Relaxed structures from a DFT study of InAs (F-43m) with C on 3.12% of the As sites (5.6×10²⁰ cm⁻³); periodic array of neutral dopants, at the undoped r2SCAN+rVV10 lattice

They can include metastable forms, forms that only their symmetry keeps from distorting, and reference structures, such as a clean host or a free molecule. Many lattices were held, and may come from another functional.

A doped cell (31 As, 1 C and 32 In atoms), relaxed in r2SCAN on the undoped crystal's lattice:
64
Lattice="12.1647 0 0 0 12.1647 0 0 0 12.1647" pbc="T T T"
As 1.522 1.522 1.518
As 7.607 1.521 1.518
As 4.557 4.555 1.521
As 10.654 4.555 1.519
As 1.523 7.604 1.519
As 7.602 7.604 1.52
As 4.556 10.655 1.519
As 10.655 10.654 1.518
In 9.127 6.081 3.044
In 6.08 9.129 3.045
In 3.041 0.004 3.063
In 9.158 0.016 3.071
In 0.004 3.041 3.064
In 6.055 3.026 3.069
In 3.028 6.054 3.07
In 0.018 9.157 3.069
As 4.496 1.549 4.627
As 10.713 1.497 4.628
As 1.548 4.498 4.627
As 7.604 4.554 4.57
As 4.557 7.602 4.57
As 10.654 7.608 4.568
As 1.498 10.712 4.626
As 7.608 10.654 4.569
In 6.06 0.003 6.081
In 9.149 3.039 6.084
In 0.004 6.063 6.082
In 6.056 6.054 6.1
In 3.04 9.147 6.082
In 9.159 9.158 6.098
In 0.235 0.232 6.311
In 2.814 2.815 6.312
C 1.525 1.524 7.6
As 7.603 1.521 7.603
As 4.497 4.499 7.578
As 10.714 4.497 7.625
As 1.521 7.606 7.604
As 7.608 7.607 7.604
As 4.497 10.711 7.626
As 10.715 10.713 7.576
In 2.815 0.233 8.891
In 0.234 2.814 8.891
In 9.15 0.003 9.12
In 6.061 3.042 9.122
In 3.042 6.063 9.122
In 9.158 6.053 9.107
In 0.004 9.151 9.122
In 6.053 9.157 9.106
As 4.498 1.498 10.577
As 10.713 1.548 10.574
As 1.499 4.498 10.577
As 7.607 4.557 10.635
As 4.556 7.609 10.635
As 10.656 7.603 10.636
As 1.549 10.715 10.576
As 7.604 10.654 10.634
In 0.004 0.005 12.137
In 6.054 0.016 12.133
In 3.042 3.041 12.141
In 9.158 3.027 12.131
In 0.018 6.052 12.134
In 3.026 9.159 12.132
In 6.08 6.081 12.159
In 9.128 9.127 12.16
